Relaxed structures: Pb4Sn2S3Te3

In Pb4Sn2S3Te3, every Pb atom was replaced by Ge, Cd or Eu. Each began in the structure of Pb4Sn2S3Te3, and the atoms and the lattice relaxed within its symmetry.

Pb4Sn2S3Te3 (P3m1), relaxed in PBEsol (VASP):
{"group": "P3m1", "cell": {"a": 4.327, "c": 21.158}, "sites": [["Pb", "1a", 0, 0, 0.7388], ["Pb", "1b", "1/3", "2/3", 0.4335], ["Pb", "1c", "2/3", "1/3", 0.0686], ["Pb", "1c", "2/3", "1/3", 0.5859], ["S", "1a", 0, 0, 0.509], ["S", "1a", 0, 0, 0.9927], ["S", "1b", "1/3", "2/3", 0.6629], ["Sn", "1a", 0, 0, 0.2509], ["Sn", "1b", "1/3", "2/3", 0.9221], ["Te", "1b", "1/3", "2/3", 0.1629], ["Te", "1c", "2/3", "1/3", 0.339], ["Te", "1c", "2/3", "1/3", 0.8336]]}

Ge4Sn2S3Te3 (P3m1), unstable to distortion according to a learned potential, relaxed in PBEsol (VASP):
{"group": "P3m1", "cell": {"a": 4.054, "c": 20.225}, "sites": [["Ge", "1a", 0, 0, 0.7314], ["Ge", "1b", "1/3", "2/3", 0.4499], ["Ge", "1c", "2/3", "1/3", 0.0732], ["Ge", "1c", "2/3", "1/3", 0.5905], ["S", "1a", 0, 0, 0.5092], ["S", "1a", 0, 0, 0.9926], ["S", "1b", "1/3", "2/3", 0.6513], ["Sn", "1a", 0, 0, 0.2623], ["Sn", "1b", "1/3", "2/3", 0.9208], ["Te", "1b", "1/3", "2/3", 0.1522], ["Te", "1c", "2/3", "1/3", 0.3556], ["Te", "1c", "2/3", "1/3", 0.811]]}

Cd4Sn2S3Te3 (P3m1), unstable to distortion according to a learned potential, relaxed in PBEsol (VASP):
{"group": "P3m1", "cell": {"a": 4.101, "c": 20.144}, "sites": [["Cd", "1a", 0, 0, 0.7283], ["Cd", "1b", "1/3", "2/3", 0.4427], ["Cd", "1c", "2/3", "1/3", 0.0671], ["Cd", "1c", "2/3", "1/3", 0.5855], ["S", "1a", 0, 0, 0.0005], ["S", "1a", 0, 0, 0.5124], ["S", "1b", "1/3", "2/3", 0.6599], ["Sn", "1a", 0, 0, 0.2557], ["Sn", "1b", "1/3", "2/3", 0.9162], ["Te", "1b", "1/3", "2/3", 0.1599], ["Te", "1c", "2/3", "1/3", 0.3511], ["Te", "1c", "2/3", "1/3", 0.8207]]}

Cd4Sn2S3Te3 (P3m1), held on the lattice of Pb4Sn2S3Te3, relaxed in r2SCAN (VASP):
{"group": "P3m1", "cell": {"a": 4.384, "c": 21.478}, "sites": [["Cd", "1a", 0, 0, 0.7009], ["Cd", "1b", "1/3", "2/3", 0.423], ["Cd", "1c", "2/3", "1/3", 0.0465], ["Cd", "1c", "2/3", "1/3", 0.5621], ["S", "1a", 0, 0, 0.0203], ["S", "1a", 0, 0, 0.537], ["S", "1b", "1/3", "2/3", 0.677], ["Sn", "1a", 0, 0, 0.2499], ["Sn", "1b", "1/3", "2/3", 0.9065], ["Te", "1b", "1/3", "2/3", 0.1746], ["Te", "1c", "2/3", "1/3", 0.371], ["Te", "1c", "2/3", "1/3", 0.8312]]}

Cd4Sn2S3Te3 (P3m1), held on the lattice of Pb4Sn2S3Te3, relaxed in PBEsol (VASP):
{"group": "P3m1", "cell": {"a": 4.327, "c": 21.168}, "sites": [["Cd", "1a", 0, 0, 0.7089], ["Cd", "1b", "1/3", "2/3", 0.4236], ["Cd", "1c", "2/3", "1/3", 0.0531], ["Cd", "1c", "2/3", "1/3", 0.5635], ["S", "1a", 0, 0, 0.0176], ["S", "1a", 0, 0, 0.5283], ["S", "1b", "1/3", "2/3", 0.6753], ["Sn", "1a", 0, 0, 0.2518], ["Sn", "1b", "1/3", "2/3", 0.911], ["Te", "1b", "1/3", "2/3", 0.1722], ["Te", "1c", "2/3", "1/3", 0.363], ["Te", "1c", "2/3", "1/3", 0.8317]]}
